WPtS2Se2 (Pm)

WPtS2Se2 was derived from TaPtS2Se2 (Pm; itself made from PtSe2 by substitution) by replacing Ta by W.

Method
The geometry is from rev-vdW-DF2 (VASP, 500 eV cutoff) under symmetry constraints. Single-point runs followed with the hybrid HSE06+D3(BJ) (VASP).

Computing times, on virtual CPUs of a shared Intel Xeon server
Method | k-points | One run
rev-vdW-DF2 (VASP) | 6×11×6 | not given
r2SCAN+D3(BJ) (GPAW) | 6×11×6 | 3.8 min on 4 CPUs
OFR2 (VASP) | 6×11×6 | not given
HSE06+D3(BJ) (VASP) | 6×10×6 | not given
One run is the wall time to compute the 6-atom cell from scratch, at fixed geometry with those k-points, plus any analysis of its bands, orbitals and charges, which differs between methods. HSE06+D3(BJ) (VASP) takes its exact exchange from every second k-point along each axis.

A machine-learned potential finds that this structure, once disturbed, distorts and gains at least 54 meV per atom. The formation energy's elemental references include the S8 molecule. HSE06+D3(BJ) tends to make a metal's bands too wide and its moments too large, so a GGA is often nearer to measurement. The density of states is a broadened average over interpolated bands, and can be 20% or more from the value at the Fermi level itself.

Structure
data_WPtS2Se2
_symmetry_space_group_name_H-M 'Pm'
_symmetry_Int_Tables_number 6
_cell_length_a 5.72
_cell_length_b 3.413
_cell_length_c 6.046
_cell_angle_alpha 90
_cell_angle_beta 90.08
_cell_angle_gamma 90
loop_
_atom_site_label
_atom_site_fract_x
_atom_site_fract_y
_atom_site_fract_z
S1 0.2119 0.5 0.8282
S2 0.2955 0 0.3664
Se1 0.7567 0 0.6582
Se2 0.7115 0.5 0.1601
W1 0.0095 0.5 0.4507
Pt1 0.0148 0 0.0364

Properties
Method | Formation energy (eV/atom) | Volume per atom (Å³) | Density of states at E_F (states/eV per atom)
rev-vdW-DF2 | −0.315 | 19.67 | 0.60
HSE06+D3(BJ) | n/a | n/a | 0.38

It has no band gap in rev-vdW-DF2, and the states at the Fermi level are mainly W d, Pt d and Se p. It has none in HSE06+D3(BJ) either.